Relaxed structures: CaMoO4

In CaMoO4, one Ca atom in 4 was replaced by Ga, Gd or Er. All runs used one cell of 24 atoms, in which the atoms and the lattice relaxed.

Ga substituting for Ca in CaMoO4 (I41/a), 1 in 4, spin-polarized, relaxed in PBEsol:
24
Lattice="-2.5764 2.5759 5.6679 2.5764 -2.5759 5.6679 5.181 5.1799 0" pbc="T T T"
O 1.227 1.785 1.012
O 3.817 3.499 1.031
Ca 5.174 2.597 2.834
O 1.767 1.242 3.802
O 3.361 3.944 3.765
O 4.376 1.304 4.731
O 5.972 3.89 4.731
O -0.773 1.155 4.814
O 0.787 4.01 4.814
Ca -2.513 2.542 5.634
Ca 2.527 2.624 5.634
Mo 5.13 0.074 5.758
Mo 5.217 5.12 5.758
O 1.364 0.805 6.68
O 3.955 4.27 6.699
O -1.226 1.723 7.524
O 3.855 1.705 7.545
O 1.24 3.443 7.524
O 6.493 3.489 7.545
Ga 2.583 0.007 8.037
Mo 5.174 2.597 8.424
Mo 0.007 2.583 8.498
O 4.41 3.826 9.433
O 0.823 1.348 9.47

Gd substituting for Ca in CaMoO4 (I41/a), 1 in 4, spin-polarized, relaxed in PBEsol:
24
Lattice="-2.6002 2.6015 5.6177 2.6002 -2.6015 5.6177 5.1984 5.201 0" pbc="T T T"
Ca 5.186 5.19 0.001
O 1.293 1.799 0.96
O 3.832 3.431 0.959
Mo 2.6 0 2.809
Gd 0 2.601 2.81
Mo 2.599 5.201 2.813
O 1.755 1.311 3.728
O 3.423 3.943 3.773
O 4.359 1.244 4.65
O -0.795 1.297 4.661
O 0.794 3.904 4.661
O 6.038 3.956 4.65
Mo 0.013 0.004 5.615
Mo 5.186 -0.005 5.615
Ca 2.611 2.612 5.618
O 1.306 0.802 6.578
O 3.966 4.371 6.576
O -1.256 1.778 7.463
O 3.887 1.757 7.512
O 1.255 3.424 7.463
O 6.511 3.443 7.512
Ca 2.599 5.201 8.424
O 0.844 1.289 9.346
O 4.374 3.859 9.391

Er substituting for Ca in CaMoO4 (I41/a), 1 in 4, spin-polarized, relaxed in PBEsol:
24
Lattice="-2.597 2.5942 5.6204 2.597 -2.5942 5.6204 5.2004 5.1948 0" pbc="T T T"
O 1.301 1.804 0.971
O 3.845 3.414 0.96
O 1.771 1.292 3.743
O 3.409 3.941 3.778
O -0.781 1.294 4.66
O 4.375 1.252 4.653
O 0.784 3.897 4.66
O 6.023 3.946 4.653
Mo 0.013 0.008 5.622
Mo 5.185 -0.005 5.622
Ca 2.604 2.603 5.62
Ca 2.599 7.784 5.62
O 1.299 0.793 6.592
O 3.956 4.378 6.58
O -1.252 1.782 7.461
O 3.904 1.773 7.5
O 1.255 3.41 7.461
O 6.493 3.425 7.5
Er 2.599 0.002 8.429
Mo 0.002 2.596 8.429
Mo 5.199 2.599 8.428
Ca 2.602 5.193 8.428
O 0.829 1.305 9.364
O 4.392 3.852 9.398
